Computed properties of K3AuI2 (I4/mmm)

This crystal was derived from Rb3AuI2 (I4/mmm) by replacing Rb by K.

How was it computed?
Our DFT code relaxed the cell in r2SCAN, with our DFT code's soft PAW datasets, plane waves to 500 eV, Gaussian smearing of 0.02 eV. A copy was also relaxed with the hybrid HSE06 (our DFT code), PBEsol (VASP) and the hybrid HISS+SOC (our DFT code).

Computing times, on virtual CPUs of a shared AMD EPYC server
Method | k-points | One run
r2SCAN (our DFT code) | 5×5×5 | 38 s on 1 CPU
PBEsol (VASP) | 5×5×5 | not given
r2SCAN+D3(BJ) (our DFT code) | 5×5×5 | 23 s on 1 CPU
r2SCAN-L (VASP) | 5×5×5 | not given
HSE06 (our DFT code) | 3×3×3 | 39 s on 1 CPU
HISS+SOC (our DFT code) | 3×3×3 | 93 s on 4 CPUs
One run is the wall time to compute the 6-atom cell from scratch, at fixed geometry with those k-points, plus any analysis of its bands, orbitals and charges, which differs between methods. Semilocal runs correct the energies, forces and stresses of HSE06 (our DFT code) and HISS+SOC (our DFT code) for a coarse k-mesh, and a single run's time leaves them out.

The formation energy's elemental references include the I2 molecule. HISS is a doubly range-separated hybrid on PBE, with exact exchange only at middle range. The HSE06 k-mesh is coarse, which can put its gap about 0.05 eV off.

What does the calculation predict?
Property | r2SCAN | HSE06 | PBEsol | HISS+SOC
Band gap (eV) | 3.37 | 3.46 | 3.05 | 3.43
Formation energy (eV/atom) | −1.288 | −1.185 | −1.082 | n/a
Volume per atom (Å³) | 42.39 | 44.03 | 41.13 | 43.52
Bulk modulus (GPa) | n/a | 11 | 12 | 11
Harmonic-mean electron mass (m_e) | 0.647 | 0.616 | 0.634 | 0.620
Harmonic-mean hole mass (m_e) | n/a | 4.59 | n/a | 4.20
Mean electronic permittivity | 3.04 | n/a | 3.26 | n/a
Shear modulus (GPa) | n/a | 6 | 6 | 6

In r2SCAN the valence edge is mainly Au s; the conduction edge is mainly K s. r2SCAN+D3(BJ) in our DFT code disagrees on the harmonic-mean hole mass, giving 8.32 m_e. r2SCAN-L in the program VASP disagrees on the harmonic-mean hole mass, giving 6.60 m_e.

What is known of its stability?
At 0 K, r2SCAN finds a vibration that is very soft or unstable, though local-orbital rev-vdW-DF2 in the program CP2K finds no imaginary vibration at the zone centre.

Where are the atoms?
The crystal is tetragonal, I4/mmm (No. 139), with a = 4.936 Å, c = 20.881 Å. Its sites are K 2a (0, 0, 0), 4e (0, 0, 0.3377); I 4e (0, 0, 0.1667); Au 2b (0, 0, 1/2).